Relaxed structures: CoCu

Films of CoCu with (10-10) faces were cut to different thicknesses. Each has the bulk's composition, and bare surfaces. The in-plane lattice was held at the bulk's, and all atoms relaxed.

The (10-10) surface of CoCu (P-3m1), 6.5 Å film, spin-polarized, relaxed in PBEsol (VASP):
12
Lattice="2.4779 0 0 0 8.1742 0 0 0 18.0199" pbc="T T F"
Cu 1.239 1.092 6.573
Co 1.239 5.05 6.641
Cu 0 7.159 7.129
Co 0 3.143 7.232
Cu 0 1.045 8.694
Co 0 5.044 8.663
Cu 1.239 7.129 9.326
Co 1.239 3.131 9.357
Co 1.239 5.031 10.788
Cu 1.239 1.015 10.891
Co 0 3.124 11.379
Cu 0 7.082 11.447
